Magnetic moments of CaMnSiO4 (Pnma)

The starting structure is Materials Project mp-1213991.

Method
VASP relaxed the atoms and the lattice in PBE+U, with PBE PAW potentials (O, Si, Ca_pv, Mn_pv), a 520 eV cutoff, Gaussian smearing of 0.05 eV, U = 3.9 eV on Mn d and 2×4×5 k-points along the computed cell's own vectors. r2SCAN was run once at that geometry, with no U, from the same starting spins. The spins are collinear and spin–orbit coupling is left out, so no moment has an orbital part. An atom's moment is the part within a sphere round it, so the atoms' moments needn't add up to the cell's. In a test, such moments on V to Ni lay typically 0.2 to 0.4 μB from measured ordered moments. In a test, a search of spin orders like the one below ended with antiparallel spins for three in four known antiferromagnets, and with parallel ones for seven in eight ferromagnets.

Computing times, on virtual CPUs of a shared Intel Xeon server
Method | k-points | Work | Runs | Total CPU time
PBE+U (VASP) | 2×4×5 | 1 cell of 28 atoms, relaxed | 6 | 3.2 h
r2SCAN (VASP) | 2×4×5 | 1 cell of 28 atoms, fixed geometry | 1 | 67 min
A total includes any relaxation, mostly from another method's geometry, and further runs for band edges, spin states, other properties or references, whose cells and meshes can differ.

The PBE+U formation energy is against the pure elements, each relaxed by the same method but with no U on Mn. It includes the fitted corrections of Wang et al. (2021) that the Materials Project uses: −0.687 eV for each O and −1.668 eV for each Mn. In a test on known compounds, such values lay typically 0.05 eV per atom from measured enthalpies, and over 0.18 in one case of ten. It doesn't show whether the crystal is stable against other compounds.

Results
Net spin moment of the 28-atom cell: PBE+U gives 0.00 μB, r2SCAN gives 0.00 μB
Formation energy: PBE+U gives −3.064 eV/atom
Volume: PBE+U gives 13.18 Å³ per atom

In PBE+U the state given has antiparallel spins that cancel, and a gap at the computed k-points. Its spins started with sizes of 5 μB on Mn. The crystal was first relaxed from a start with parallel spins, and two other patterns of signs were then tried at that geometry. The lower lay 8 meV per atom of Mn below the first state, so it was relaxed in its turn and is the one given. The first had parallel spins, with a net moment of 20.00 μB for this cell. So small a difference leaves the true order open. The relaxation kept the symmetry of the atoms and their starting spins. Any distortions of under 0.02 Å were then averaged out.

Structure
The crystal is orthorhombic (Pnma). Its 28-atom cell in fractional coordinates:
a, b, c = 11.297, 6.555, 4.984 Å; α, β, γ = 90°, 90°, 90°
O 0.154 0.5484 0.7177
O 0.846 0.4516 0.2823
O 0.346 0.4516 0.2177
O 0.846 0.0484 0.2823
O 0.654 0.5484 0.7823
O 0.154 0.9516 0.7177
O 0.654 0.9516 0.7823
O 0.346 0.0484 0.2177
O 0.4535 0.75 0.7735
O 0.5465 0.25 0.2265
O 0.0465 0.25 0.2735
O 0.9535 0.75 0.7265
O 0.0856 0.75 0.2544
O 0.9144 0.25 0.7456
O 0.4144 0.25 0.7544
O 0.5856 0.75 0.2456
Si 0.0878 0.75 0.5833
Si 0.9122 0.25 0.4167
Si 0.4122 0.25 0.0833
Si 0.5878 0.75 0.9167
Ca 0.2781 0.75 0.0168
Ca 0.7219 0.25 0.9832
Ca 0.2219 0.25 0.5168
Ca 0.7781 0.75 0.4832
Mn 0.5 0.5 0.5
Mn 0 0.5 0
Mn 0.5 0 0.5
Mn 0 0 0

Spin moments in μB, in the same order of atoms:
PBE+U: −0.02 −0.02 0.02 0.02 0.02 0.02 −0.02 −0.02 0.00 0.00 0.00 0.00 0.00 0.00 0.00 0.00 0.00 0.00 0.00 0.00 0.00 0.00 0.00 0.00 4.63 −4.63 −4.63 4.63
r2SCAN: −0.03 −0.03 0.03 0.03 0.03 0.03 −0.03 −0.03 0.00 0.00 0.00 0.00 0.00 0.00 0.00 0.00 0.00 0.00 0.00 0.00 0.00 0.00 0.00 0.00 4.55 −4.55 −4.55 4.55